Relaxed structures: Ag2GeSiS4

Films of Ag2GeSiS4 were cut with (010) or (110) faces. Each has the bulk's composition, and bare surfaces. Indices refer to the conventional cell of the ordered crystal (Pmn21). The in-plane lattice was held at the bulk's, and all atoms relaxed.

Ag2GeSiS4 (Pmn21), relaxed in PBEsol (Quantum ESPRESSO):
{"group": "Pmn2_1", "cell": {"a": 8.674, "b": 6.387, "c": 6.05}, "sites": [["Ag", "4b", 0.2487, 0.1988, 0.501], ["Ge", "2a", 0, 0.7167, 0.5414], ["S", "2a", 0, 0.3514, 0.6453], ["S", "2a", 0, 0.6558, 0.1352], ["S", "4b", 0.2081, 0.1897, 0.0948], ["Si", "2a", 0, 0.3418, 0.0055]]}

The (010) surface of Ag2GeSiS4 (Pmn21), 12.8 Å film, relaxed in r2SCAN (VASP):
32
Lattice="6.0882 0 0 0 8.7783 0 0 0 23.3484" pbc="T T F"
S 0.517 1.76 6.328
S 0.517 7.018 6.328
Ag 2.862 2.157 6.921
Ag 2.862 6.621 6.921
Ge 0.305 4.389 6.997
Si 0.09 0 7.384
S 3.897 4.389 7.403
S 3.991 0 7.595
S 0.931 4.389 9.329
S 0.886 0 9.402
Si 3.106 4.389 9.424
Ge 3.29 0 9.882
Ag 0.056 2.197 10.393
S 3.652 2.615 10.416
S 3.652 6.163 10.416
Ag 0.056 6.582 10.393
S 0.608 1.774 12.933
S 0.608 7.004 12.933
Ag 3.101 2.192 12.955
Ag 3.101 6.586 12.955
Ge 0.246 4.389 13.467
Si 0.062 0 13.924
S 3.93 4.389 13.946
S 3.975 0 14.019
S 0.947 4.389 15.753
S 0.853 0 15.945
Si 3.135 4.389 15.965
Ge 3.349 0 16.351
Ag 5.906 2.232 16.428
Ag 5.906 6.547 16.428
S 3.561 2.629 17.021
S 3.561 6.149 17.021

The (010) surface of Ag2GeSiS4 (Pmn21), 12.8 Å film, relaxed in PBEsol (Quantum ESPRESSO):
32
Lattice="6.0503 0 0 0 8.674 0 0 0 23.3484" pbc="T T F"
S 0.517 1.768 6.369
S 0.517 6.906 6.369
Ag 2.809 2.159 7.039
Ag 2.809 6.515 7.039
Ge 0.379 4.337 7.09
Si 0.074 0 7.425
S 3.882 4.337 7.459
S 3.93 0 7.583
S 0.857 0 9.449
S 0.916 4.337 9.452
Si 3.095 4.337 9.48
Ge 3.289 0 9.9
Ag 0.051 2.162 10.403
Ag 0.051 6.512 10.403
S 3.651 2.55 10.463
S 3.651 6.124 10.463
S 0.626 1.787 12.885
Ag 3.076 2.175 12.945
Ag 3.076 6.499 12.945
S 0.626 6.887 12.885
Ge 0.264 4.337 13.449
Si 0.07 0 13.868
S 3.941 0 13.896
S 3.882 4.337 13.9
S 0.905 4.337 15.765
S 0.857 0 15.89
Si 3.099 4.337 15.923
Ge 3.404 0 16.258
Ag 5.835 2.178 16.309
Ag 5.835 6.496 16.309
S 3.542 2.569 16.979
S 3.542 6.105 16.979

The (110) surface of Ag2GeSiS4 (Pmn21), 10.3 Å film, relaxed in r2SCAN (VASP):
32
Lattice="10.923 0 0 0 6.0882 0 0 0 22.9442" pbc="T T F"
Ge 8.253 0.158 6.531
S 8.531 3.826 6.734
S 5.947 0.518 7.35
Ag 6.458 2.911 7.723
S 0.88 3.492 7.863
S 9.699 0.873 8.31
Si 9.812 3.065 8.286
Ag 1.122 5.859 8.489
Si 5.146 0.096 9.279
S 3.176 0.774 9.491
S 5.1 4.02 9.501
Ag 2.538 3.257 9.792
S 8.992 3.627 10.192
Ag 8.705 0.031 10.526
S 6.341 0.913 10.885
Ge 6.644 3.34 11.219
Ge 1.321 0.296 11.725
S 1.623 3.957 12.059
Ag 10.183 3.075 12.418
S 9.895 0.582 12.752
Ag 5.426 0.213 13.152
S 2.865 0.976 13.443
S 4.789 3.818 13.453
Si 2.818 3.14 13.665
Ag 6.843 2.814 14.455
S 9.188 3.917 14.634
Si 9.075 0.021 14.659
S 7.085 0.448 15.081
Ag 1.506 5.955 15.221
S 2.017 3.562 15.594
S 10.357 0.782 16.21
Ge 10.635 3.202 16.413

The (110) surface of Ag2GeSiS4 (Pmn21), 10.3 Å film, relaxed in PBEsol (Quantum ESPRESSO):
32
Lattice="10.7717 0 0 0 6.0503 0 0 0 22.9442" pbc="T T F"
Ge 8.146 0.182 6.628
S 8.411 3.8 6.79
S 5.844 0.552 7.409
S 0.931 3.46 7.847
Ag 6.421 2.885 7.855
Si 9.709 3.06 8.348
S 9.596 0.858 8.418
Ag 1.064 5.777 8.549
Si 5.058 0.091 9.338
S 3.063 0.772 9.55
S 4.983 3.975 9.523
Ag 2.504 3.232 9.783
S 8.882 3.618 10.247
Ag 8.537 0.005 10.545
S 6.244 0.904 10.947
Ge 6.503 3.358 11.305
Ge 1.351 0.333 11.639
S 1.61 3.929 11.997
Ag 10.089 3.031 12.399
S 9.744 0.593 12.697
Ag 5.35 0.207 13.161
S 2.871 0.95 13.421
S 4.792 3.797 13.394
Si 2.796 3.116 13.606
Ag 6.79 2.752 14.396
S 9.03 3.884 14.526
Si 8.917 0.035 14.596
S 6.924 0.435 15.097
Ag 1.433 5.91 15.089
S 2.011 3.577 15.535
S 10.215 0.775 16.154
Ge 10.48 3.207 16.316
